Relaxed structures: YNbO4

In YNbO4, one Nb atom in 4 was replaced by Ba or Gd. All runs used one cell of 24 atoms, in which the atoms and the lattice relaxed.

Ba substituting for Nb in YNbO4 (C2/c), 1 in 4, spin-polarized, relaxed in PBEsol:
24
Lattice="0.0221 -5.6301 3.787 0.0682 5.5808 3.7125 -7.3938 -0.0317 0.2392" pbc="T T T"
O -2.61 -0.454 0.645
Ba -4.609 1.241 1.072
O -6.648 -0.562 1.418
O -1.288 3.359 2.638
O -4.723 -2.669 2.745
O -1.413 0.587 2.949
Nb -6.114 -1.418 2.977
Y -2.635 -1.358 2.965
O -0.49 -2.191 3.181
O -4.644 -0.143 3.232
O -4.356 2.967 3.186
O -6.695 2.197 4.543
O -6.815 -0.531 4.594
Y -0.946 -4.227 4.734
Nb -0.84 1.217 4.708
O -2.662 -2.776 4.771
Y -4.307 1.38 4.843
O -6.529 -2.966 5.012
O -2.575 -0.203 5.014
O -2.229 2.392 5.241
O -4.699 -0.172 6.406
O -0.347 0.548 6.441
Nb -3.008 -1.363 6.522
Y -6.503 -1.494 6.743

Gd substituting for Nb in YNbO4 (C2/c), 1 in 4, spin-polarized, relaxed in PBEsol:
24
Lattice="0.0642 -5.4512 3.7354 0.0642 5.4512 3.7354 -7.2882 0 0.1996" pbc="T T T"
O -2.583 -0.347 0.738
Y -0.895 1.359 0.959
Gd -4.539 1.262 1.059
O -6.495 -0.347 1.379
O -1.317 3.185 2.562
O -4.712 -2.535 2.769
Y -2.604 -1.35 2.9
O -4.376 0.064 2.904
Nb -6.085 -1.256 2.997
O -1.181 0.453 3.018
O -0.409 -2.266 3.091
O -4.302 2.916 3.084
O -6.634 2.363 4.512
O -2.698 -2.899 4.567
O -6.252 -0.27 4.606
Nb -0.831 1.278 4.694
Y -4.475 1.285 4.794
O -6.252 -2.899 5.021
O -2.698 -0.27 4.982
O -2.316 2.363 5.076
O -0.481 0.453 6.37
Nb -2.865 -1.256 6.591
Y -6.346 -1.35 6.688
O -4.573 0.064 6.684
